Crystal record: Sc2Cu2Ga (P4/mbm)

This crystal was derived from Sc2Cu2In (P4/mbm) by replacing In by Ga.

How was it computed?
Structure relaxed by r2SCAN in the program VASP. Relaxed separately: PBEsol (VASP) and the machine-learned potential PET-MAD-S 1.6.

Computing times, on virtual CPUs of a shared Intel Xeon server
Method | k-points | One run
r2SCAN (VASP) | 5×5×9 | 3.5 min on 4 CPUs
PBEsol (VASP) | 5×5×9 | 3.2 min on 1 CPU
PET-MAD-S 1.6 | n/a | under 1 s on 1 CPU
One run is the wall time to compute the 10-atom cell from scratch, at fixed geometry with those k-points, plus any analysis of its bands, orbitals and charges, which differs between methods.

In a related crystal, the density of states at E_F still moved on a denser k-mesh. Optical values are for the mean permittivity over polarisations, from direct transitions, broadened by 0.1 eV or more, and lack excitons, local fields and phonons. They have a k-mesh of their own (8×8×12), which can leave them a few per cent off. Free electrons have Gaussian fillings of 0.2 eV here, and an assumed damping of 0.1 eV. In tests on known metals, the reflectance of orange or red light was typically 5 points off, but up to 30 in coloured ones such as copper and gold. In tests on known crystals, the index and extinction at 193 nm were typically 0.1 off, and at times 0.6. The density of states is a broadened average over interpolated bands, and can be 20% or more from the value at the Fermi level itself. A review of the runs doubts the density of states from r2SCAN (VASP) and PBEsol (VASP), as the k-mesh, or the interpolation on it, may be too coarse.

Where are the atoms?
data_Sc2Cu2Ga
_symmetry_space_group_name_H-M 'P4/mbm'
_symmetry_Int_Tables_number 127
_cell_length_a 6.9
_cell_length_b 6.9
_cell_length_c 3.537
_cell_angle_alpha 90
_cell_angle_beta 90
_cell_angle_gamma 90
loop_
_atom_site_label
_atom_site_fract_x
_atom_site_fract_y
_atom_site_fract_z
Sc1 0.327 0.173 0
Cu1 0.1255 0.3745 0.5
Ga1 0 0 0.5

What does the calculation predict?
Property | Method and value
Formation energy (eV/atom) | r2SCAN gives −0.406, PBEsol gives −0.392, PET-MAD-S 1.6 gives −0.418
Volume per atom (Å³) | r2SCAN gives 16.84, PBEsol gives 16.44, PET-MAD-S 1.6 gives 16.81
Reflectance at 589 nm (%) | r2SCAN gives 53.8, PBEsol gives 53.9
Refractive index at 589 nm | r2SCAN gives 2.63, PBEsol gives 2.86
Extinction coefficient at 193 nm | r2SCAN gives 1.97, PBEsol gives 1.89
Bulk modulus (GPa) | PET-MAD-S 1.6 gives 83
Density of states at E_F (states/eV per atom) | r2SCAN gives 0.67, PBEsol gives 0.73

It has no band gap in r2SCAN.

What is known of its stability?
At 0 K, PET-MAD-S 1.6 finds no imaginary vibration in a supercell of 20 atoms.